Computed properties of Hf2AgCu (P4mm)

The starting structure is a calculated one from the Open Quantum Materials Database.

How was it computed?
Our DFT code relaxed the cell in r2SCAN, with our DFT code's soft PAW datasets, plane waves to 500 eV, Gaussian smearing of 0.1 eV. That geometry also served for the hybrid HSE06 (our DFT code). A copy was also relaxed with PBEsol (our DFT code) and the machine-learned potential MACE-MPA-0.

Computing times, on virtual CPUs of a shared AMD EPYC server
Method | k-points | One run
r2SCAN (our DFT code) | 11×11×6 | 56 s on 1 CPU
r2SCAN (VASP) | 11×11×6 | not given
PBEsol (our DFT code) | 11×11×6 | 47 s on 1 CPU
r2SCAN+SOC (our DFT code) | 11×11×6 | 2.2 min on 1 CPU
HSE06 (our DFT code) | 10×10×6 | 68 s on 6 CPUs
MACE-MPA-0 | n/a | under 1 s on 1 CPU
One run is the wall time to compute the 4-atom cell from scratch, at fixed geometry with those k-points, plus any analysis of its bands, orbitals and charges, which differs between methods.

The Fermi velocity is from interpolated bands, which at times puts it 10 to 20% too low. HSE06 tends to make a metal's bands too wide and its moments too large, so a GGA is often nearer to measurement. The density of states is a broadened average over interpolated bands, and can be 20% or more from the value at the Fermi level itself.

Where are the atoms?
The crystal is tetragonal (P4mm). Its primitive cell in extended XYZ format, in Å:
4
Lattice="-3.3399 0 0 0 3.3399 0 0 0 -6.4622" pbc="T T T"
Cu 0 0 -3.083
Ag -1.67 1.67 -1.684
Hf 0 0 -0.015
Hf -1.67 1.67 -4.554

What is known of its stability?
At 0 K, PBEsol finds no imaginary vibration at the zone centre.

What does the calculation predict?
Property | Method and value
Formation energy (eV/atom) | r2SCAN gives −0.115, PBEsol gives −0.139, MACE-MPA-0 gives −0.143
Volume per atom (Å³) | r2SCAN gives 18.02, PBEsol gives 17.60, MACE-MPA-0 gives 18.14
Bulk modulus (GPa) | PBEsol gives 135, MACE-MPA-0 gives 127
Density of states at E_F (states/eV per atom) | r2SCAN gives 0.52, HSE06 gives 0.45, PBEsol gives 0.53
Shear modulus (GPa) | PBEsol gives 59, MACE-MPA-0 gives 56
Debye temperature from elasticity (K) | PBEsol gives 279, MACE-MPA-0 gives 272
Highest phonon at Γ (cm⁻¹) | PBEsol gives 173, MACE-MPA-0 gives 148
Mean Fermi velocity (10⁵ m/s) | r2SCAN gives 4.7, HSE06 gives 5.3, PBEsol gives 4.8

It has no band gap in r2SCAN. It has none in HSE06 either.